Relaxed structures: InGaSb2

In InGaSb2, a fraction x of the Sb atoms was replaced by As. Every composition used one cell of 12 atoms with 6 of these sites, and the atoms and the lattice relaxed.

InGaSb2 (Cm), relaxed in PBEsol (our DFT code):
{"group": "Cm", "cell": {"a": 7.732, "b": 4.463, "c": 7.759, "beta": 109.38}, "sites": [["Ga", "2a", 0.4997, 0.5, 0.9994], ["In", "2a", 0.0008, 0.5, 0.5024], ["Sb", "2a", 0.1204, 0, 0.3608], ["Sb", "2a", 0.1291, 0.5, 0.8873]]}

InGaSb2 (Cm), relaxed in r2SCAN (our DFT code):
{"group": "Cm", "cell": {"a": 7.77, "b": 4.486, "c": 7.797, "beta": 109.38}, "sites": [["Ga", "2a", 0.4999, 0.5, 0.9998], ["In", "2a", 0.0007, 0.5, 0.5021], ["Sb", "2a", 0.1203, 0, 0.3608], ["Sb", "2a", 0.1291, 0.5, 0.8873]]}

In3Ga3Sb5As (Cm), relaxed in PBEsol (our DFT code):
{"group": "Cm", "cell": {"a": 7.64, "b": 13.246, "c": 7.656, "beta": 109.35}, "sites": [["As", "2a", 0.1201, 0, 0.3595], ["Ga", "2a", 0.0049, 0, 0.0157], ["Ga", "4b", 0.4999, 0.1671, 0.9983], ["In", "2a", 0.4848, 0, 0.4956], ["In", "4b", 0.0059, 0.1578, 0.4979], ["Sb", "2a", 0.1295, 0.5, 0.887], ["Sb", "4b", 0.1204, 0.3321, 0.3623], ["Sb", "4b", 0.1291, 0.1645, 0.8877]]}

In3Ga3Sb5As (Cm), relaxed in r2SCAN (our DFT code):
{"group": "Cm", "cell": {"a": 7.678, "b": 13.3, "c": 7.684, "beta": 109.39}, "sites": [["As", "2a", 0.3799, 0.5, 0.6408], ["Ga", "2a", 0.495, 0.5, 0.9841], ["Ga", "4b", 0.0001, 0.333, 0.0012], ["In", "2a", 0.0156, 0.5, 0.5049], ["In", "4b", 0.4942, 0.3422, 0.5027], ["Sb", "2a", 0.3707, 0, 0.1128], ["Sb", "4b", 0.3708, 0.3354, 0.1121], ["Sb", "4b", 0.3794, 0.1678, 0.6376]]}

In3Ga3Sb5As (Cm), relaxed in LDA (CP2K):
{"group": "Cm", "cell": {"a": 7.576, "b": 13.136, "c": 7.594, "beta": 109.35}, "sites": [["As", "2a", 0.1201, 0, 0.3593], ["Ga", "2a", 0.0047, 0, 0.0148], ["Ga", "4b", 0.4999, 0.1671, 0.9985], ["In", "2a", 0.4853, 0, 0.4959], ["In", "4b", 0.0059, 0.158, 0.4981], ["Sb", "2a", 0.1293, 0.5, 0.887], ["Sb", "4b", 0.1204, 0.3322, 0.3623], ["Sb", "4b", 0.1291, 0.1646, 0.8877]]}

In3Ga3Sb2As4 (Cm), relaxed in LDA (CP2K):
{"group": "Cm", "cell": {"a": 7.314, "b": 12.682, "c": 7.344, "beta": 109.37}, "sites": [["As", "4b", 0.2868, 0.1687, 0.3583], ["As", "4b", 0.2961, 0.3322, 0.8889], ["Ga", "2a", 0.1774, 0.5, 0.9905], ["Ga", "4b", 0.1612, 0.1749, 0.0043], ["In", "2a", 0.1792, 0, 0.4898], ["In", "4b", 0.1621, 0.3252, 0.5083], ["Sb", "2a", 0.286, 0.5, 0.363], ["Sb", "2a", 0.295, 0, 0.8872]]}

In3Ga3SbAs5 (Cm), relaxed in PBEsol (our DFT code):
{"group": "Cm", "cell": {"a": 7.279, "b": 12.621, "c": 7.298, "beta": 109.36}, "sites": [["As", "2a", 0.0478, 0.5, 0.6398], ["As", "4b", 0.0367, 0.3344, 0.1107], ["As", "4b", 0.0461, 0.1694, 0.6403], ["Ga", "2a", 0.1515, 0.5, 0.9949], ["Ga", "4b", 0.1723, 0.1758, 0.9961], ["In", "2a", 0.1708, 0, 0.516], ["In", "4b", 0.1656, 0.3338, 0.4963], ["Sb", "2a", 0.0384, 0, 0.1124]]}

In3Ga3SbAs5 (Cm), relaxed in r2SCAN (our DFT code):
{"group": "Cm", "cell": {"a": 7.302, "b": 12.652, "c": 7.316, "beta": 109.38}, "sites": [["As", "2a", 0.2859, 0.5, 0.3601], ["As", "4b", 0.2872, 0.1695, 0.3597], ["As", "4b", 0.2967, 0.3343, 0.8896], ["Ga", "2a", 0.1818, 0.5, 0.0056], ["Ga", "4b", 0.1611, 0.1757, 0.0044], ["In", "2a", 0.1624, 0, 0.4834], ["In", "4b", 0.1674, 0.3339, 0.5032], ["Sb", "2a", 0.295, 0, 0.8874]]}

In3Ga3SbAs5 (Cm), relaxed in LDA (CP2K):
{"group": "Cm", "cell": {"a": 7.228, "b": 12.533, "c": 7.249, "beta": 109.35}, "sites": [["As", "2a", 0.2856, 0.5, 0.3601], ["As", "4b", 0.2872, 0.1694, 0.3597], ["As", "4b", 0.2966, 0.3343, 0.8893], ["Ga", "2a", 0.1812, 0.5, 0.0048], ["Ga", "4b", 0.1613, 0.1754, 0.0037], ["In", "2a", 0.1628, 0, 0.4846], ["In", "4b", 0.1677, 0.3339, 0.5038], ["Sb", "2a", 0.2949, 0, 0.8874]]}

InGaAs2 (Cm), relaxed in PBEsol (our DFT code):
{"group": "Cm", "cell": {"a": 7.192, "b": 4.152, "c": 7.22, "beta": 109.38}, "sites": [["As", "2a", 0.1197, 0, 0.359], ["As", "2a", 0.1296, 0.5, 0.8888], ["Ga", "2a", 0.4999, 0.5, 0.9999], ["In", "2a", 0.0007, 0.5, 0.5023]]}

InGaAs2 (Cm), relaxed in LDA (CP2K):
{"group": "Cm", "cell": {"a": 7.145, "b": 4.124, "c": 7.173, "beta": 109.39}, "sites": [["As", "2a", 0.1197, 0, 0.359], ["As", "2a", 0.1297, 0.5, 0.8889], ["Ga", "2a", 0.5, 0.5, 0.9998], ["In", "2a", 0.0007, 0.5, 0.5024]]}
